Magnetic moments of HfNiSb (Pnma)

The starting structure is Materials Project mp-1212231.

VASP relaxed the atoms and the lattice in PBE, with PBE PAW potentials (Ni_pv, Sb, Hf_pv), a 520 eV cutoff, Gaussian smearing of 0.1 eV and 4×6×4 k-points along the computed cell's own vectors. The spins are collinear and spin–orbit coupling is left out, so no moment has an orbital part. An atom's moment is the part within a sphere round it, so the atoms' moments needn't add up to the cell's.

Computing times, on virtual CPUs of a shared Intel Xeon server
Method | k-points | Work | Runs | Total CPU time
PBE (VASP) | 4×6×4 | 1 cell of 12 atoms, relaxed | 8 | 5 h
A total includes any relaxation, mostly from another method's geometry, and further runs for band edges, spin states, other properties or references, whose cells and meshes can differ.

The PBE formation energy is against the pure elements, each relaxed by the same method, and has no fitted corrections. In a test on known compounds, such values lay typically 0.05 eV per atom from measured enthalpies, and over 0.18 in one case of ten. It doesn't show whether the crystal is stable against other compounds.

The crystal is orthorhombic (Pnma). Its 12-atom cell in extended XYZ format, in Å:
12
Lattice="6.6623 0 0 0 4.1442 0 0 0 7.6758" pbc="T T T"
Ni 4.587 1.036 3.142
Ni 2.075 3.108 4.534
Ni 5.406 3.108 6.98
Ni 1.256 1.036 0.696
Sb 5.303 1.036 0.709
Sb 1.359 3.108 6.967
Sb 4.69 3.108 4.547
Sb 1.972 1.036 3.129
Hf 3.335 1.036 6.209
Hf 3.328 3.108 1.467
Hf 6.659 3.108 2.371
Hf 0.003 1.036 5.305

Spin moments in μB, in the same order of atoms:
PBE: 0.00 0.00 0.00 0.00 0.00 0.00 0.00 0.00 0.00 0.00 0.00 0.00

Property | Method and value
Net spin moment of the 12-atom cell | PBE gives 0.00 μB
Formation energy | PBE gives −0.505 eV/atom
Volume | PBE gives 17.66 Å³ per atom

In PBE the state given has no atom with a moment of 0.1 μB or more, and no gap or one of under 0.1 eV. Its spins started with sizes of 1.5 μB on Ni. The crystal was first relaxed from a start with parallel spins, and two other patterns of signs were then tried at that geometry. Both ended with much the same moments as the first. An order that wasn't tried may lie lower. The relaxation kept the symmetry of the atoms and their starting spins. Any distortions of under 0.02 Å were then averaged out.